Crystal record: Co3Ni3Cu2 (Pmm2)

The starting structure is that of FeCo3 (P4/mmm), with half of the Co replaced by Ni and Fe replaced by Cu in one ordered arrangement.

VASP relaxed the cell in PBEsol, with PBE PAW potentials (Co, Ni, Cu), a 500 eV cutoff, Gaussian smearing of 0.1 eV. A copy was also relaxed with the machine-learned potential PET-OMat-S.

Computing times, on virtual CPUs of a shared server
Method | k-points | One run
PBEsol (VASP) | 16×8×6 | 3.8 min on 12 CPUs
PET-OMat-S | n/a | under 1 s on 1 CPU
One run is the wall time to compute the 8-atom cell from scratch, at fixed geometry with those k-points, plus any analysis of its bands, orbitals and charges, which differs between methods.

The density of states is a broadened average over interpolated bands, and can be 20% or more from the value at the Fermi level itself. The spins were started parallel, and another order may lie lower.

Property | Method and value
Formation energy (eV/atom) | PBEsol gives 0.078, PET-OMat-S gives 0.075
Spin moment per atom (μB) | PBEsol gives 0.81
Volume per atom (Å³) | PBEsol gives 10.62, PET-OMat-S gives 11.07
Bulk modulus (GPa) | PET-OMat-S gives 182
Density of states at E_F (states/eV per atom) | PBEsol gives 1.09

It has no band gap in PBEsol, and the states at the Fermi level are mainly Co d and Ni d.

At 0 K, PET-OMat-S finds no imaginary vibration in a supercell of 64 atoms. In PBEsol it is unstable against its elements.

data_Co3Ni3Cu2
_symmetry_space_group_name_H-M 'Pmm2'
_symmetry_Int_Tables_number 25
_cell_length_a 2.437
_cell_length_b 4.886
_cell_length_c 7.135
_cell_angle_alpha 90
_cell_angle_beta 90
_cell_angle_gamma 90
loop_
_atom_site_label
_atom_site_fract_x
_atom_site_fract_y
_atom_site_fract_z
Co1 0.5 0 0.2571
Co2 0.5 0 0.7423
Co3 0.5 0.5 0.743
Ni1 0 0.2485 0.5006
Ni2 0.5 0.5 0.2552
Cu1 0 0.2499 0.0006